Relaxed structures: Au13Cu3

One point defect at a time was put into Au13Cu3: Cu-on-Au antisite (site 1 of 7); Au vacancy (site 2 of 7); Au vacancy (site 5 of 7). The perfect cell has 32 atoms. Its lattice was held, and the atoms relaxed.

Au13Cu3 (Amm2), relaxed in r2SCAN:
{"group": "Amm2", "cell": {"a": 7.732, "b": 8.232, "c": 8.326}, "sites": [["Au", "2a", 0, 0, 0.5117], ["Au", "2b", 0.5, 0, 0.5104], ["Au", "2b", 0.5, 0, 0.9973], ["Au", "4c", 0.2381, 0, 0.251], ["Au", "4d", 0, 0.2275, 0.7606], ["Au", "4e", 0.5, 0.2437, 0.7543], ["Au", "8f", 0.2444, 0.2431, 0.0055], ["Cu", "2a", 0, 0, 0.0007], ["Cu", "4c", 0.2535, 0, 0.7573]]}

Au13Cu3 (Amm2), relaxed in PBEsol:
{"group": "Amm2", "cell": {"a": 7.723, "b": 8.122, "c": 8.212}, "sites": [["Au", "2a", 0, 0, 0.5112], ["Au", "2b", 0.5, 0, 0.5098], ["Au", "2b", 0.5, 0, 0.9982], ["Au", "4c", 0.2394, 0, 0.2517], ["Au", "4d", 0, 0.2305, 0.76], ["Au", "4e", 0.5, 0.2446, 0.7544], ["Au", "8f", 0.2448, 0.2439, 0.0053], ["Cu", "2a", 0, 0, 0.0019], ["Cu", "4c", 0.2524, 0, 0.7569]]}

A neutral Cu-on-Au antisite (site 1 of 7) in Au13Cu3 (Amm2), 32-atom cell, relaxed in r2SCAN:
{"group": "Imm2", "cell": {"a": 8.232, "b": 15.463, "c": 8.326}, "sites": [["Au", "2b", 0, 0.5, 0.4863], ["Au", "4c", 0.2049, 0, 0.2441], ["Au", "4c", 0.2305, 0.5, 0.2387], ["Au", "4d", 0, 0.1175, 0.7417], ["Au", "4d", 0, 0.2537, 0.0001], ["Au", "4d", 0, 0.2547, 0.4907], ["Au", "4d", 0, 0.3875, 0.7533], ["Au", "8e", 0.2398, 0.1215, 0.9972], ["Au", "8e", 0.2457, 0.2514, 0.245], ["Au", "8e", 0.2466, 0.1202, 0.4912], ["Cu", "2a", 0, 0, 0.4971], ["Cu", "2a", 0, 0, 0.9891], ["Cu", "2b", 0, 0.5, 0.0057], ["Cu", "4d", 0, 0.1331, 0.2463], ["Cu", "4d", 0, 0.3745, 0.241]]}

A neutral Cu-on-Au antisite (site 1 of 7) in Au13Cu3 (Amm2), 32-atom cell, relaxed in PBEsol:
{"group": "Imm2", "cell": {"a": 8.122, "b": 15.445, "c": 8.212}, "sites": [["Au", "2b", 0, 0.5, 0.5121], ["Au", "4c", 0.2128, 0, 0.7554], ["Au", "4c", 0.2322, 0.5, 0.761], ["Au", "4d", 0, 0.1177, 0.2578], ["Au", "4d", 0, 0.2527, 0.0003], ["Au", "4d", 0, 0.2537, 0.509], ["Au", "4d", 0, 0.3852, 0.2483], ["Au", "8e", 0.2411, 0.1217, 0.0034], ["Au", "8e", 0.2463, 0.251, 0.755], ["Au", "8e", 0.2471, 0.1206, 0.5079], ["Cu", "2a", 0, 0, 0.0083], ["Cu", "2a", 0, 0, 0.5048], ["Cu", "2b", 0, 0.5, 0.9975], ["Cu", "4d", 0, 0.1307, 0.7537], ["Cu", "4d", 0, 0.3747, 0.7588]]}

A neutral Au vacancy (site 2 of 7) in Au13Cu3 (Amm2), 32-atom cell, relaxed in r2SCAN:
{"group": "Imm2", "cell": {"a": 8.232, "b": 15.463, "c": 8.326}, "sites": [["Au", "2a", 0, 0, 0.004], ["Au", "2a", 0, 0, 0.4888], ["Au", "2b", 0, 0.5, 0.4902], ["Au", "4c", 0.2297, 0.5, 0.2388], ["Au", "4c", 0.2461, 0, 0.2496], ["Au", "4d", 0, 0.1272, 0.7468], ["Au", "4d", 0, 0.2468, 0.4872], ["Au", "4d", 0, 0.3723, 0.7502], ["Au", "8e", 0.2298, 0.3757, 0.9978], ["Au", "8e", 0.2325, 0.249, 0.2407], ["Au", "8e", 0.2435, 0.1274, 0.9932], ["Cu", "4d", 0, 0.1235, 0.2415], ["Cu", "4d", 0, 0.2495, 0.9987], ["Cu", "4d", 0, 0.374, 0.2432]]}

A neutral Au vacancy (site 2 of 7) in Au13Cu3 (Amm2), 32-atom cell, relaxed in PBEsol:
{"group": "Imm2", "cell": {"a": 8.122, "b": 15.445, "c": 8.212}, "sites": [["Au", "2a", 0, 0, 0.5107], ["Au", "2a", 0, 0, 0.9977], ["Au", "2b", 0, 0.5, 0.5093], ["Au", "4c", 0.2317, 0.5, 0.7611], ["Au", "4c", 0.247, 0, 0.7509], ["Au", "4d", 0, 0.1268, 0.2539], ["Au", "4d", 0, 0.2474, 0.5119], ["Au", "4d", 0, 0.3728, 0.2501], ["Au", "8e", 0.2323, 0.3755, 0.0024], ["Au", "8e", 0.2349, 0.2491, 0.7589], ["Au", "8e", 0.2444, 0.1271, 0.0066], ["Cu", "4d", 0, 0.1238, 0.7575], ["Cu", "4d", 0, 0.2494, 0.0025], ["Cu", "4d", 0, 0.3738, 0.7565]]}

A neutral Au vacancy (site 5 of 7) in Au13Cu3 (Amm2), 32-atom cell, relaxed in r2SCAN:
31
Lattice="0 8.2316 0 0 0 -8.3264 -7.7315 4.1158 -4.1632" pbc="T T T"
Au -5.898 4.091 -10.367
Au -3.839 6.224 -10.371
Au -3.904 10.233 -10.39
Cu -5.781 8.206 -10.324
Au -1.727 6.321 -8.453
Cu 0 0.077 -8.283
Au -1.911 2.011 -8.265
Au -3.812 4.139 -8.257
Au -5.847 6.192 -8.26
Au -3.863 8.214 -8.333
Au 0 4.126 -8.225
Au -5.869 10.219 -8.247
Au -3.892 2.108 -6.207
Cu -5.759 4.126 -6.207
Cu -1.951 4.09 -6.16
Au 0 5.995 -6.169
Au -3.827 6.118 -6.227
Au -1.834 8.207 -6.204
Au -5.966 8.276 -6.248
Au 0 2.211 -6.149
Au -6.005 10.437 -4.29
Au -3.869 4.098 -4.17
Cu 0 4.1 -4.184
Au -1.885 2.076 -4.097
Au -5.821 6.127 -4.102
Au -1.862 6.103 -4.084
Au -3.92 8.254 -4.093
Au 0 8.12 -3.906
Au -1.765 4.16 -2.085
Au 0 1.865 -1.969
Cu -1.973 8.241 -2.044

A neutral Au vacancy (site 5 of 7) in Au13Cu3 (Amm2), 32-atom cell, relaxed in PBEsol:
31
Lattice="0 8.1217 0 0 0 -8.2118 -7.7225 4.0608 -4.1059" pbc="T T T"
Au -5.887 4.039 -10.227
Au -3.847 6.136 -10.228
Cu -5.782 8.109 -10.194
Au -3.891 10.106 -10.243
Au -1.766 6.207 -8.3
Cu 0 0.045 -8.193
Au -1.903 1.982 -8.162
Au -5.839 6.109 -8.152
Au -3.864 8.11 -8.212
Au -3.817 4.078 -8.149
Au 0 4.069 -8.118
Au -5.858 10.098 -8.127
Au -5.941 8.163 -6.154
Au -3.875 2.075 -6.122
Au 0 2.163 -6.072
Cu -1.94 4.048 -6.089
Cu -5.765 4.061 -6.116
Au 0 5.934 -6.079
Au -3.831 6.046 -6.137
Au -1.835 8.1 -6.121
Au -5.957 10.268 -4.194
Au -3.858 4.049 -4.106
Cu 0 4.048 -4.114
Au -5.82 6.042 -4.056
Au -1.884 2.048 -4.046
Au -1.865 6.038 -4.021
Au -3.906 8.139 -4.043
Au 0 8.027 -3.878
Au 0 1.869 -1.955
Au -1.782 4.102 -2.048
Cu -1.958 8.122 -2.01
